Relaxed structures: RuNi5

Biaxial strain was applied to RuNi5 in the (010) plane. Positive strain is tensile. Indices refer to the conventional cell of the ordered crystal (Amm2). On the hexagonal axes of the simpler crystal in which Ni and Ru aren't told apart, (010) is of the type {11-20}. The atoms and the rest of the lattice relaxed, so that the only stress is the imposed one.

RuNi5 (Amm2), +1.2% biaxial strain in the (010) plane, spin-polarized, relaxed in PBEsol:
{"group": "Amm2", "cell": {"a": 4.108, "b": 2.476, "c": 13.138}, "sites": [["Ni", "2a", 0, 0, 0.0011], ["Ni", "2a", 0, 0, 0.3377], ["Ni", "2a", 0, 0, 0.6735], ["Ni", "2b", 0.5, 0, 0.4436], ["Ni", "2b", 0.5, 0, 0.7813], ["Ru", "2b", 0.5, 0, 0.1121]]}

RuNi5 (Amm2), +1.2% biaxial strain in the (010) plane, spin-polarized, relaxed in r2SCAN (doubtful):
{"group": "Amm2", "cell": {"a": 4.143, "b": 2.49, "c": 13.198}, "sites": [["Ni", "2a", 0, 0, 0.0005], ["Ni", "2a", 0, 0, 0.3259], ["Ni", "2a", 0, 0, 0.6618], ["Ni", "2b", 0.5, 0, 0.2184], ["Ni", "2b", 0.5, 0, 0.5569], ["Ru", "2b", 0.5, 0, 0.8875]]}

RuNi5 (Amm2), +2.4% biaxial strain in the (010) plane, spin-polarized, relaxed in PBEsol:
{"group": "Amm2", "cell": {"a": 4.157, "b": 2.456, "c": 13.294}, "sites": [["Ni", "2a", 0, 0, 0.3261], ["Ni", "2a", 0, 0, 0.6617], ["Ni", "2a", 0, 0, 0.9983], ["Ni", "2b", 0.5, 0, 0.2194], ["Ni", "2b", 0.5, 0, 0.557], ["Ru", "2b", 0.5, 0, 0.8885]]}

RuNi5 (Amm2), +2.4% biaxial strain in the (010) plane, spin-polarized, relaxed in r2SCAN (doubtful):
{"group": "Amm2", "cell": {"a": 4.192, "b": 2.468, "c": 13.354}, "sites": [["Ni", "2a", 0, 0, 0], ["Ni", "2a", 0, 0, 0.3253], ["Ni", "2a", 0, 0, 0.661], ["Ni", "2b", 0.5, 0, 0.2191], ["Ni", "2b", 0.5, 0, 0.5574], ["Ru", "2b", 0.5, 0, 0.888]]}

RuNi5 (Amm2), +3.6% biaxial strain in the (010) plane, spin-polarized, relaxed in PBEsol:
{"group": "Amm2", "cell": {"a": 4.205, "b": 2.438, "c": 13.449}, "sites": [["Ni", "2a", 0, 0, 0.0022], ["Ni", "2a", 0, 0, 0.3388], ["Ni", "2a", 0, 0, 0.6743], ["Ni", "2b", 0.5, 0, 0.4425], ["Ni", "2b", 0.5, 0, 0.7802], ["Ru", "2b", 0.5, 0, 0.1111]]}

RuNi5 (Amm2), +3.6% biaxial strain in the (010) plane, spin-polarized, relaxed in r2SCAN (doubtful):
{"group": "Amm2", "cell": {"a": 4.241, "b": 2.45, "c": 13.511}, "sites": [["Ni", "2a", 0, 0, 0.3249], ["Ni", "2a", 0, 0, 0.6604], ["Ni", "2a", 0, 0, 0.9996], ["Ni", "2b", 0.5, 0, 0.2198], ["Ni", "2b", 0.5, 0, 0.5579], ["Ru", "2b", 0.5, 0, 0.8883]]}

RuNi5 (Amm2), +3.6% biaxial strain in the (010) plane, other dimensions held, spin-polarized, relaxed in PBEsol:
{"group": "Amm2", "cell": {"a": 4.205, "b": 2.501, "c": 13.449}, "sites": [["Ni", "2a", 0, 0, 0.0016], ["Ni", "2a", 0, 0, 0.3382], ["Ni", "2a", 0, 0, 0.6733], ["Ni", "2b", 0.5, 0, 0.4437], ["Ni", "2b", 0.5, 0, 0.7804], ["Ru", "2b", 0.5, 0, 0.1119]]}

RuNi5 (Amm2), +3.6% biaxial strain in the (010) plane, other dimensions held, spin-polarized, relaxed in r2SCAN (doubtful):
{"group": "Amm2", "cell": {"a": 4.241, "b": 2.514, "c": 13.511}, "sites": [["Ni", "2a", 0, 0, 0.3385], ["Ni", "2a", 0, 0, 0.6743], ["Ni", "2a", 0, 0, 0.9995], ["Ni", "2b", 0.5, 0, 0.4434], ["Ni", "2b", 0.5, 0, 0.781], ["Ru", "2b", 0.5, 0, 0.1124]]}
